Crystal record: LaNbC2 (P4/mmm)

This crystal was built from ScNbB2 (Pmc21; itself made from TiB by substitution) by replacing B by C, then replacing Sc by La.

VASP relaxed the cell in PBEsol, with PBE PAW potentials (C, Nb_sv, La), a 520 eV cutoff, Gaussian smearing of 0.1 eV. A copy was also relaxed with the machine-learned potential MACE-MPA-0, r2SCAN (VASP) and PBE (GPAW).

Computing times, on virtual CPUs of a shared server
Method | k-points | One run
PBEsol (VASP) | 11×11×8 | not given
PBE (GPAW) | 11×11×8 | 90 s on 2 CPUs
r2SCAN (VASP) | 11×11×8 | not given
MACE-MPA-0 | n/a | under 1 s on 1 CPU
One run is the wall time to compute the 4-atom cell from scratch, at fixed geometry with those k-points, plus any analysis of its bands, orbitals and charges, which differs between methods.

A machine-learned potential finds that this structure, once disturbed, distorts and gains at least 229 meV per atom. The density of states is a broadened average over interpolated bands, and can be 20% or more from the value at the Fermi level itself. The formation energy's elemental references include diamond-cubic C. The Fermi velocity is from interpolated bands, which at times puts it 10 to 20% too low.

Property | PBEsol | MACE-MPA-0 | r2SCAN | PBE
Formation energy (eV/atom) | 0.177 | 0.182 | n/a | 0.177
Volume per atom (Å³) | 14.46 | 14.90 | 14.96 | 14.94
Bulk modulus (GPa) | n/a | 174 | n/a | n/a
Density of states at E_F (states/eV per atom) | 0.23 | n/a | 0.20 | 0.23
Highest phonon at Γ (cm⁻¹) | 577 | 539 | 578 | n/a
Mean Fermi velocity (10⁵ m/s) | 4.5 | n/a | 4.8 | 4.4

It has no band gap in PBEsol, and the states at the Fermi level are mainly C p and Nb d.

At 0 K, PBEsol finds it unstable, with imaginary vibration at the zone centre (down to 451i cm⁻¹). In PBEsol it is unstable against its elements.

The crystal is tetragonal (P4/mmm). Its primitive cell in fractional coordinates:
a, b, c = 3.437, 3.437, 4.897 Å; α, β, γ = 90°, 90°, 90°
C 0.25 0 0.5
C 0.75 0.5 0
La 0.25 0 0
Nb 0.75 0.5 0.5